Relaxed structures: CuInSe2

In CuInSe2, every In atom was replaced by B, Al or Ga. Each began in the structure of CuInSe2, and the atoms and the lattice relaxed within its symmetry.

CuInSe2 (I-42d), relaxed in r2SCAN+D3(BJ)-ATM (our DFT code):
{"group": "I-42d", "cell": {"a": 5.779, "c": 11.624}, "sites": [["Cu", "4a", 0, 0, 0], ["In", "4b", 0, 0, 0.5], ["Se", "8d", 0.2199, 0.75, 0.125]]}

CuInSe2 (I-42d), relaxed in PBE0 (our DFT code):
{"group": "I-42d", "cell": {"a": 5.825, "c": 11.702}, "sites": [["Cu", "4a", 0, 0, 0], ["In", "4b", 0, 0, 0.5], ["Se", "8d", 0.2272, 0.75, 0.125]]}

CuBSe2 (I-42d), relaxed in r2SCAN+D3(BJ)-ATM (our DFT code):
{"group": "I-42d", "cell": {"a": 5.268, "c": 9.637}, "sites": [["B", "4b", 0, 0, 0.5], ["Cu", "4a", 0, 0, 0], ["Se", "8d", 0.204, 0.75, 0.625]]}

CuBSe2 (I-42d), relaxed in PBE0 (our DFT code):
{"group": "I-42d", "cell": {"a": 5.321, "c": 9.582}, "sites": [["B", "4b", 0, 0, 0.5], ["Cu", "4a", 0, 0, 0], ["Se", "8d", 0.1987, 0.75, 0.625]]}

CuAlSe2 (I-42d), relaxed in r2SCAN (our DFT code):
{"group": "I-42d", "cell": {"a": 5.595, "c": 11.046}, "sites": [["Al", "4b", 0, 0, 0.5], ["Cu", "4a", 0, 0, 0], ["Se", "8d", 0.2475, 0.75, 0.625]]}

CuAlSe2 (I-42d), relaxed in r2SCAN+D3(BJ)-ATM (our DFT code):
{"group": "I-42d", "cell": {"a": 5.571, "c": 11.006}, "sites": [["Al", "4b", 0, 0, 0.5], ["Cu", "4a", 0, 0, 0], ["Se", "8d", 0.2479, 0.75, 0.625]]}

CuAlSe2 (I-42d), relaxed in PBE0 (our DFT code):
{"group": "I-42d", "cell": {"a": 5.634, "c": 11.042}, "sites": [["Al", "4b", 0, 0, 0.5], ["Cu", "4a", 0, 0, 0], ["Se", "8d", 0.2432, 0.75, 0.625]]}

CuGaSe2 (I-42d), held on the lattice of CuInSe2, relaxed in r2SCAN (our DFT code):
{"group": "I-42d", "cell": {"a": 5.804, "c": 11.671}, "sites": [["Cu", "4a", 0, 0, 0], ["Ga", "4b", 0, 0, 0.5], ["Se", "8d", 0.2498, 0.75, 0.125]]}

CuGaSe2 (I-42d), held on the lattice of CuInSe2, relaxed in r2SCAN+D3(BJ)-ATM (our DFT code):
{"group": "I-42d", "cell": {"a": 5.779, "c": 11.624}, "sites": [["Cu", "4a", 0, 0, 0], ["Ga", "4b", 0, 0, 0.5], ["Se", "8d", 0.2493, 0.75, 0.125]]}

CuGaSe2 (I-42d), held on the lattice of CuInSe2, relaxed in PBE0 (our DFT code):
{"group": "I-42d", "cell": {"a": 5.825, "c": 11.705}, "sites": [["Cu", "4a", 0, 0, 0], ["Ga", "4b", 0, 0, 0.5], ["Se", "8d", 0.2427, 0.75, 0.625]]}

CuGaSe2 (I-42d), held on the lattice of CuInSe2, relaxed in HSE06 (VASP):
{"group": "I-42d", "cell": {"a": 5.826, "c": 11.725}, "sites": [["Cu", "4a", 0, 0, 0], ["Ga", "4b", 0, 0, 0.5], ["Se", "8d", 0.2428, 0.75, 0.625]]}
